Computed properties of BaZn2Bi2 (P-3m1)

The starting structure is a calculated one from the Open Quantum Materials Database.

How was it computed?
r2SCAN: meta-GGA DFT (our DFT code), gave the structure
PBEsol: plane-wave DFT (our DFT code), relaxed for itself
PET-OMat-S: machine-learned potential, relaxed for itself

Computing times, on virtual CPUs of a shared AMD EPYC server
Method | k-points | One run
r2SCAN (our DFT code) | 9×9×5 | 52 s on 1 CPU
r2SCAN (GPAW) | 9×9×5 | not given
PBEsol (our DFT code) | 9×9×5 | 30 s on 1 CPU
r2SCAN+SOC (our DFT code) | 9×9×5 | 98 s on 1 CPU
HSE06 (our DFT code) | 9×9×5 | 76 s on 8 CPUs
PET-OMat-S | n/a | under 1 s on 1 CPU
One run is the wall time to compute the 5-atom cell from scratch, at fixed geometry with those k-points, plus any analysis of its bands, orbitals and charges, which differs between methods.

The density of states is a broadened average over interpolated bands, and can be 20% or more from the value at the Fermi level itself.

Where are the atoms?
The crystal is trigonal (P-3m1). Its primitive cell in POSCAR format:
BaZn2Bi2
1.0
4.7086 0 0
-2.3543 4.0777 0
0 0 8.1153
Zn Ba Bi
2 1 2
Direct
0.3333 0.6667 0.3674
0.6667 0.3333 0.6326
0 0 0
0.3333 0.6667 0.7198
0.6667 0.3333 0.2802

What does the calculation predict?
Property | r2SCAN | PBEsol | PET-OMat-S
Formation energy (eV/atom) | −0.452 | −0.339 | −0.324
Volume per atom (Å³) | 31.16 | 30.13 | 32.50
Bulk modulus (GPa) | n/a | n/a | 32
Density of states at E_F (states/eV per atom) | 0.06 | 0.09 | n/a
Highest phonon at Γ (cm⁻¹) | n/a | 144 | 126

It has no band gap in r2SCAN, and the states at the Fermi level are mainly Bi p. It has none in HSE06 either.

What is known of its stability?
At 0 K, PBEsol finds almost no stiffness against one strain.